Crystal record: ZrAlFe3Co (R3m)

This crystal was modelled from ZrNbCo4 (F-43m) by replacing 75% of the Co by Fe in an ordered pattern, then replacing Nb by Al.

Method
The geometry is from PBEsol (VASP, 500 eV cutoff) under symmetry constraints. Values from the machine-learned potential PET-OMat-S follow a separate relaxation.

Computing times, on virtual CPUs of a shared Intel Xeon server
Method | k-points | One run
PBEsol (VASP) | 7×7×7 | not given
r2SCAN (GPAW) | 7×7×7 | 49 min on 8 CPUs
PET-OMat-S | n/a | under 1 s on 1 CPU
PBEsol+DMFT (w2dynamics) | 12×12×12 | not given
One run is the wall time to compute the 12-atom cell from scratch, at fixed geometry with those k-points, plus any analysis of its bands, orbitals and charges, which differs between methods. DMFT's k-points and times are for primitive cells, which can have fewer atoms, and one run covers its bands and all the iterations of its loop.

The density of states is a broadened average over interpolated bands, and can be 20% or more from the value at the Fermi level itself. Bulk ZrAlFe3Co was computed with one antiparallel order, which can lower its symmetry. At its relaxed geometry under PBEsol, the parallel order ends about 30 meV per magnetic atom lower, so the moment, gap and stability given are not the ground state's.

Structure
The crystal is trigonal (R3m). Its 12-atom cell in extended XYZ format, in Å:
12
Lattice="0 3.3152 3.3152 3.3152 0 3.3152 3.4812 3.4812 -6.7964" pbc="T T T"
Fe 0.863 2.528 0.787
Fe 2.528 2.528 2.453
Fe 2.528 0.863 0.787
Fe 4.261 2.611 -2.611
Fe 2.611 2.611 -4.261
Fe 2.611 4.261 -2.611
Co 4.21 4.21 2.421
Co 4.293 4.293 -4.293
Zr 6.796 6.796 -0.166
Zr 3.398 3.398 -0.082
Al 1.703 1.703 -1.703
Al 5.101 5.101 -1.786

Properties
Property | Method and value
Formation energy (eV/atom) | PBEsol gives −0.321, PET-OMat-S gives −0.317
Volume per atom (Å³) | PBEsol gives 12.60, PET-OMat-S gives 13.20
Bulk modulus (GPa) | PET-OMat-S gives 108
Density of states within 0.4 eV of E_F (states/eV per atom) | PBEsol gives 1.09

It has no band gap in PBEsol, and the states at the Fermi level are mainly Fe d and Co d. Dynamical mean-field theory (PBEsol+DMFT in w2dynamics; U = 7.3 eV and J = 0.88 eV on Co d; U = 6.6 eV and J = 0.82 eV on Fe d) describes the paramagnet at 600 K. Such results depend on U and J. The paramagnet is a metal whose quasiparticles are damped, so its mass enhancement is rough. It has a mass enhancement of 2.2 and unscreened d moments of up to 1.0 μB.

Stability
At 0 K, PET-OMat-S finds no imaginary vibration in a supercell of 48 atoms.